Sc4Au6LiCu (I4mm)

This crystal was modelled from Sc2Au3Ag (P4mm) by replacing 50% of the Ag by Cu in an ordered pattern, then replacing Ag by Li.

How was it computed?
The geometry is from r2SCAN (our DFT code, 500 eV cutoff) under symmetry constraints. Values from the hybrid HSEsol (our DFT code), PBEsol (our DFT code) and the machine-learned potential SevenNet-0 follow a separate relaxation.

Computing times, on virtual CPUs of a shared AMD EPYC server
Method | k-points | One run
r2SCAN (our DFT code) | 7×7×7 | 2.1 min on 1 CPU
PBEsol (our DFT code) | 7×7×7 | 71 s on 1 CPU
SCAN (VASP) | 7×7×7 | not given
HSEsol (our DFT code) | 7×7×7 | 81 s on 16 CPUs
SevenNet-0 | n/a | under 1 s on 1 CPU
One run is the wall time to compute the 12-atom cell from scratch, at fixed geometry with those k-points, plus any analysis of its bands, orbitals and charges, which differs between methods.

HSEsol tends to make a metal's bands too wide and its moments too large, so a GGA is often nearer to measurement. HSEsol is HSE06's screened hybrid on PBEsol in place of PBE. The density of states is a broadened average over interpolated bands, and can be 20% or more from the value at the Fermi level itself.

Where are the atoms?
The crystal is tetragonal (I4mm). Its primitive cell in extended XYZ format, in Å:
12
Lattice="-3.5044 3.5044 0 -3.5044 -3.5044 0 3.5044 0 8.6823" pbc="T T T"
Sc 0 0 0.045
Sc 0 0 8.591
Sc -1.752 -1.752 4.293
Sc -1.752 1.752 4.293
Cu 0 0 5.78
Li -3.504 0 5.906
Au 0 0 3.001
Au -3.504 0 3.056
Au -1.752 -1.752 1.366
Au -1.752 1.752 1.366
Au -1.752 -1.752 7.109
Au -1.752 1.752 7.109

What does the calculation predict?
Property | r2SCAN | HSEsol | PBEsol | SevenNet-0
Formation energy (eV/atom) | −0.754 | n/a | −0.721 | −0.728
Volume per atom (Å³) | 17.77 | 17.30 | 17.32 | 18.24
Bulk modulus (GPa) | n/a | n/a | 117 | 105
Density of states within 0.4 eV of E_F (states/eV per atom) | 0.34 | 0.27 | 0.36 | n/a
Shear modulus (GPa) | n/a | n/a | 46 | 24
Debye temperature from elasticity (K) | n/a | n/a | 259 | 188

It has no band gap in r2SCAN. It has none in HSEsol either.

What is known of its stability?
At 0 K, r2SCAN finds no imaginary vibration at the zone centre.